Relaxed structures: W3Mo

In W3Mo, every Mo atom was replaced by Ti, V or Ta. Each began in the structure of W3Mo, and the atoms and the lattice relaxed within its symmetry.

W3Mo (P4/mmm), relaxed in LDA (Quantum ESPRESSO):
{"group": "P4/mmm", "cell": {"a": 4.428, "c": 3.13}, "sites": [["Mo", "1c", 0.5, 0.5, 0], ["W", "1a", 0, 0, 0], ["W", "2e", 0, 0.5, 0.5]]}

W3Mo (P4/mmm), relaxed in TM (VASP):
{"group": "P4/mmm", "cell": {"a": 4.472, "c": 3.163}, "sites": [["Mo", "1c", 0.5, 0.5, 0], ["W", "1a", 0, 0, 0], ["W", "2e", 0, 0.5, 0.5]]}

W3Mo (P4/mmm), relaxed in vdW-DF (SIESTA):
{"group": "P4/mmm", "cell": {"a": 4.538, "c": 3.21}, "sites": [["Mo", "1c", 0.5, 0.5, 0], ["W", "1a", 0, 0, 0], ["W", "2e", 0, 0.5, 0.5]]}

W3Ti (P4/mmm), relaxed in r2SCAN (VASP):
{"group": "P4/mmm", "cell": {"a": 4.485, "c": 3.152}, "sites": [["Ti", "1c", 0.5, 0.5, 0], ["W", "1a", 0, 0, 0], ["W", "2e", 0, 0.5, 0.5]]}

W3Ti (P4/mmm), relaxed in PBEsol (VASP):
{"group": "P4/mmm", "cell": {"a": 4.451, "c": 3.136}, "sites": [["Ti", "1c", 0.5, 0.5, 0], ["W", "1a", 0, 0, 0], ["W", "2e", 0, 0.5, 0.5]]}

W3Ti (P4/mmm), relaxed in LDA (Quantum ESPRESSO):
{"group": "P4/mmm", "cell": {"a": 4.415, "c": 3.118}, "sites": [["Ti", "1c", 0.5, 0.5, 0], ["W", "1a", 0, 0, 0], ["W", "2e", 0, 0.5, 0.5]]}

W3Ti (P4/mmm), relaxed in TM (VASP):
{"group": "P4/mmm", "cell": {"a": 4.476, "c": 3.146}, "sites": [["Ti", "1c", 0.5, 0.5, 0], ["W", "1a", 0, 0, 0], ["W", "2e", 0, 0.5, 0.5]]}

W3V (P4/mmm), relaxed in PBEsol (VASP):
{"group": "P4/mmm", "cell": {"a": 4.394, "c": 3.113}, "sites": [["V", "1c", 0.5, 0.5, 0], ["W", "1a", 0, 0, 0], ["W", "2e", 0, 0.5, 0.5]]}

W3V (P4/mmm), relaxed in LDA (Quantum ESPRESSO):
{"group": "P4/mmm", "cell": {"a": 4.363, "c": 3.093}, "sites": [["V", "1c", 0.5, 0.5, 0], ["W", "1a", 0, 0, 0], ["W", "2e", 0, 0.5, 0.5]]}

W3V (P4/mmm), relaxed in TM (VASP):
{"group": "P4/mmm", "cell": {"a": 4.414, "c": 3.125}, "sites": [["V", "1c", 0.5, 0.5, 0], ["W", "1a", 0, 0, 0], ["W", "2e", 0, 0.5, 0.5]]}

W3V (P4/mmm), relaxed in vdW-DF (SIESTA):
{"group": "P4/mmm", "cell": {"a": 4.479, "c": 3.173}, "sites": [["V", "1c", 0.5, 0.5, 0], ["W", "1a", 0, 0, 0], ["W", "2e", 0, 0.5, 0.5]]}

W3Ta (P4/mmm), relaxed in LDA (Quantum ESPRESSO):
{"group": "P4/mmm", "cell": {"a": 4.468, "c": 3.161}, "sites": [["Ta", "1c", 0.5, 0.5, 0], ["W", "1a", 0, 0, 0], ["W", "2e", 0, 0.5, 0.5]]}

W3Ta (P4/mmm), relaxed in TM (VASP):
{"group": "P4/mmm", "cell": {"a": 4.514, "c": 3.192}, "sites": [["Ta", "1c", 0.5, 0.5, 0], ["W", "1a", 0, 0, 0], ["W", "2e", 0, 0.5, 0.5]]}

W3Ta (P4/mmm), held on the lattice of W3Mo, relaxed in r2SCAN (VASP):
{"group": "P4/mmm", "cell": {"a": 4.48, "c": 3.17}, "sites": [["Ta", "1c", 0.5, 0.5, 0], ["W", "1a", 0, 0, 0], ["W", "2e", 0, 0.5, 0.5]]}

W3Ta (P4/mmm), held on the lattice of W3Mo, relaxed in PBEsol (VASP):
{"group": "P4/mmm", "cell": {"a": 4.455, "c": 3.15}, "sites": [["Ta", "1c", 0.5, 0.5, 0], ["W", "1a", 0, 0, 0], ["W", "2e", 0, 0.5, 0.5]]}

W3Ta (P4/mmm), held on the lattice of W3Mo, relaxed in LDA (Quantum ESPRESSO):
{"group": "P4/mmm", "cell": {"a": 4.428, "c": 3.13}, "sites": [["Ta", "1c", 0.5, 0.5, 0], ["W", "1a", 0, 0, 0], ["W", "2e", 0, 0.5, 0.5]]}

W3Ta (P4/mmm), held on the lattice of W3Mo, relaxed in TM (VASP):
{"group": "P4/mmm", "cell": {"a": 4.472, "c": 3.163}, "sites": [["Ta", "1c", 0.5, 0.5, 0], ["W", "1a", 0, 0, 0], ["W", "2e", 0, 0.5, 0.5]]}
